Relaxed structures: VTaSe4

One point defect at a time was put into strained VTaSe4: Se vacancy (next to 3 V); V-on-Ta antisite. The perfect cell has 24 atoms. Its lattice was held, and the atoms relaxed.

VTaSe4 (P-6m2), under -0.8% of biaxial strain in the (0001) plane, spin-polarized, relaxed in PBE+D3(BJ) (GPAW):
{"group": "P-6m2", "cell": {"a": 3.348, "c": 12.129}, "sites": [["Se", "2h", "1/3", "2/3", 0.3705], ["Se", "2i", "2/3", "1/3", 0.1407], ["Ta", "1a", 0, 0, 0], ["V", "1b", 0, 0, 0.5]]}

A neutral Se vacancy (next to 3 V) in VTaSe4 (P-6m2), under -0.8% of biaxial strain in the (0001) plane, 24-atom cell, relaxed in PBE+D3(BJ) (GPAW):
{"group": "P3m1", "cell": {"a": 6.696, "c": 12.129}, "sites": [["Se", "1a", 0, 0, 0.5746], ["Se", "1b", "1/3", "2/3", 0.1403], ["Se", "1b", "1/3", "2/3", 0.8639], ["Se", "3d", 0.3332, 0.1666, 0.8601], ["Se", "3d", 0.3338, 0.1669, 0.1432], ["Se", "3d", 0.501, 0.002, 0.6386], ["Se", "3d", 0.5015, 0.003, 0.3683], ["Ta", "1c", "2/3", "1/3", 0.0012], ["Ta", "3d", 0.164, 0.328, 0.0018], ["V", "1c", "2/3", "1/3", 0.5028], ["V", "3d", 0.1927, 0.3854, 0.5034]]}

A neutral V-on-Ta antisite in VTaSe4 (P-6m2), under -0.8% of biaxial strain in the (0001) plane, 24-atom cell, spin-polarized, relaxed in PBE+D3(BJ) (GPAW):
{"group": "P-6m2", "cell": {"a": 6.696, "c": 12.129}, "sites": [["Se", "2h", "1/3", "2/3", 0.3698], ["Se", "2i", "2/3", "1/3", 0.1376], ["Se", "6n", 0.1625, 0.3249, 0.1385], ["Se", "6n", 0.3334, 0.1667, 0.3706], ["Ta", "3j", 0.0078, 0.5039, 0], ["V", "1a", 0, 0, 0], ["V", "1b", 0, 0, 0.5], ["V", "3k", 0.0004, 0.5002, 0.5]]}
